Computed properties of Ta2MoS2Se4 (P3m1)

This crystal was modelled from Ta2WS2Se4 (P3m1) by replacing W by Mo.

How was it computed?
VASP relaxed the cell in r2SCAN+D3(BJ), with PBE PAW potentials (S, Se, Mo_sv, Ta_pv), a 450 eV cutoff, Gaussian smearing of 0.1 eV. That geometry also served for the hybrid HSE06+D3(BJ) (VASP) and the hybrid HSEsol (VASP). A copy was also relaxed with rev-vdW-DF2 (VASP).

Computing times, on virtual CPUs of a shared Intel Xeon server
Method | k-points | One run
r2SCAN+D3(BJ) (VASP) | 10×10×2 | not given
r2SCAN+D3(BJ) (GPAW) | 10×10×2 | 3 min on 6 CPUs
rev-vdW-DF2 (VASP) | 10×10×2 | not given
TPSS (VASP) | 10×10×2 | not given
HSE06+D3(BJ) (VASP) | 10×10×2 | not given
HSEsol (VASP) | 10×10×2 | not given
One run is the wall time to compute the 9-atom cell from scratch, at fixed geometry with those k-points, plus any analysis of its bands, orbitals and charges, which differs between methods. HSE06+D3(BJ) (VASP) takes its exact exchange from every second k-point along each axis. HSEsol (VASP) takes its exact exchange from every second k-point along each axis.

A machine-learned potential finds that this structure, once disturbed, distorts and gains at least 13 meV per atom. The formation energy's elemental references include the S8 molecule. HSE06+D3(BJ) tends to make a metal's bands too wide and its moments too large, so a GGA is often nearer to measurement. HSEsol tends to make a metal's bands too wide and its moments too large, so a GGA is often nearer to measurement. HSEsol is HSE06's screened hybrid on PBEsol in place of PBE. The density of states is a broadened average over interpolated bands, and can be 20% or more from the value at the Fermi level itself.

Where are the atoms?
The crystal is trigonal (P3m1). Its primitive cell in extended XYZ format, in Å:
9
Lattice="3.3575 0 0 -1.6787 2.9077 0 0 0 19.6072" pbc="T T T"
S 0 1.938 11.291
S 0 1.938 14.288
Se 0 0 4.824
Se 0 0 8.205
Se 0 1.938 1.676
Se 0 1.938 17.901
Ta 0 0 19.592
Ta 0 1.938 6.514
Mo 0 0 12.791

What does the calculation predict?
Property | Method and value
Formation energy (eV/atom) | r2SCAN+D3(BJ) gives −0.908, rev-vdW-DF2 gives −0.830
Volume per atom (Å³) | r2SCAN+D3(BJ) gives 21.27, rev-vdW-DF2 gives 21.23
Density of states at E_F (states/eV per atom) | r2SCAN+D3(BJ) gives 0.51, HSE06+D3(BJ) gives 0.34, rev-vdW-DF2 gives 0.55, HSEsol gives 0.35

It has no band gap in r2SCAN+D3(BJ), and the states at the Fermi level are mainly Ta d. It has none in HSE06+D3(BJ) or HSEsol either. VdW-DF2 in the program VASP disagrees on the volume per atom, giving 23.87 Å³.